Crystal record: SrNiCu2 (R-3m)

The starting structure is a calculated one from the Alexandria database (agm002348592).

r2SCAN: meta-GGA DFT (our DFT code), gave the structure
PBEsol: plane-wave DFT (our DFT code), relaxed for itself

Computing times, on virtual CPUs of a shared AMD EPYC server
Method | k-points | One run
r2SCAN (our DFT code) | 11×11×11 | 43 s on 1 CPU
PBEsol (our DFT code) | 11×11×11 | 33 s on 1 CPU
SCAN (VASP) | 11×11×11 | not given
mBEEF (VASP) | 11×11×11 | not given
HSE06 (our DFT code) | 9×9×9 | 40 s on 6 CPUs
HSE12s+SOC (our DFT code) | 9×9×9 | 2.3 min on 16 CPUs
PBEsol+DMFT (w2dynamics) | 12×12×12 | not given
One run is the wall time to compute the 4-atom cell from scratch, at fixed geometry with those k-points, plus any analysis of its bands, orbitals and charges, which differs between methods. DMFT's k-points and times are for primitive cells, which can have fewer atoms, and one run covers its bands and all the iterations of its loop.

The properties listed below are for a state with no moment on Ni. The plasma energy is the unscreened one, from the bands' slopes on the Fermi surface, which was sampled on a fine grid of its own, and not on the k-mesh. It is not the plasmon's energy, which is shifted by transitions between bands. Among metals that have been measured, Drude fits to optical data mostly come within 10% of such values for simple and noble metals. They are up to about 40% lower for transition metals and their compounds, and lower still for strongly correlated ones. The mean over directions is a root mean square, and can be far from the value in any one direction: here the values in the basal plane and along c differ by a factor of up to 1.8. The resistivity is only the part that phonons cause in a perfect, ordered crystal, by the Boltzmann equation with harmonic phonons and no thermal expansion. In tests, half of 74 compounds measured 1.1 to 2 times r2SCAN's value, or 1.2 to 2.1 times PBEsol's, in part from their defects. A quarter measured more, carbides often several times as much, and a few about a third less than was computed. The mean over directions is the inverse of the mean conductivity, and is near a polycrystal's value.

data_SrNiCu2
_symmetry_space_group_name_H-M 'R-3m'
_symmetry_Int_Tables_number 166
_cell_length_a 4.121
_cell_length_b 4.121
_cell_length_c 15.527
_cell_angle_alpha 90
_cell_angle_beta 90
_cell_angle_gamma 120
loop_
_atom_site_label
_atom_site_fract_x
_atom_site_fract_y
_atom_site_fract_z
Ni1 0 0 0.5
Cu1 0 0 0.1884
Sr1 0 0 0

Property | Method and value
Formation energy (eV/atom) | r2SCAN gives −0.036, PBEsol gives −0.027
Volume per atom (Å³) | r2SCAN gives 19.03, PBEsol gives 18.58
Resistivity from phonons at 300 K (mean over directions), in μΩ cm | r2SCAN gives 7.6, PBEsol gives 7.6
Drude plasma energy (mean over directions), in eV | r2SCAN gives 4.76, PBEsol gives 4.72

It has no band gap in r2SCAN. It has none in HSE06 or HSE12s+SOC either. Dynamical mean-field theory (PBEsol+DMFT in w2dynamics; U = 8.5 eV and J = 0.93 eV on Ni d) describes the paramagnet at 600 K. Such results depend on U and J. The paramagnet is a Fermi liquid. It has a mass enhancement of 1.3 and no large unscreened d moment.

At 0 K, r2SCAN finds no imaginary vibration in a supercell of 256 atoms.